Computed properties of La2Pd3IrPb4 (P4mm)

La2Pd3IrPb4 was derived from La2Pd3IrGe4 (P4mm) by replacing Ge by Pb.

How was it computed?
PBE: plane-wave DFT (VASP), gave the structure
PET-MAD-S 1.6: machine-learned potential, relaxed for itself

Computing times, on virtual CPUs of a shared server
Method | k-points | One run
PBE (VASP) | 7×7×3 | 2.8 min on 4 CPUs
r2SCAN (VASP) | 7×7×3 | 12 min on 2 CPUs
PET-MAD-S 1.6 | n/a | under 1 s on 1 CPU
One run is the wall time to compute the 10-atom cell from scratch, at fixed geometry with those k-points, plus any analysis of its bands, orbitals and charges, which differs between methods.

A machine-learned potential finds that this structure, once disturbed, distorts and gains at least 32 meV per atom. The density of states is a broadened average over interpolated bands, and can be 20% or more from the value at the Fermi level itself.

Where are the atoms?
The crystal is tetragonal (P4mm). Its primitive cell in JSON:
{"lattice_angstrom": [[4.7493, 0.0, 0.0], [0.0, 4.7493, 0.0], [0.0, 0.0, 10.9437]], "species": ["Pb", "Pb", "Pb", "Pb", "Pd", "Pd", "Pd", "La", "La", "Ir"], "fractional": [[0.5, 0.5, 0.8744], [0.0, 0.0, 0.125], [0.5, 0.0, 0.5007], [0.0, 0.5, 0.5007], [0.0, 0.0, 0.3676], [0.5, 0.0, 0.0012], [0.0, 0.5, 0.0012], [0.5, 0.5, 0.2448], [0.0, 0.0, 0.7518], [0.5, 0.5, 0.6327]]}

What does the calculation predict?
Property | PBE | PET-MAD-S 1.6
Formation energy (eV/atom) | −0.428 | −0.517
Volume per atom (Å³) | 24.68 | 23.98
Density of states at E_F (states/eV per atom) | 0.69 | n/a

It has no band gap in PBE.

What is known of its stability?
At 0 K, PET-MAD-S 1.6 finds it unstable, with imaginary vibration at the zone centre (down to 46i cm⁻¹).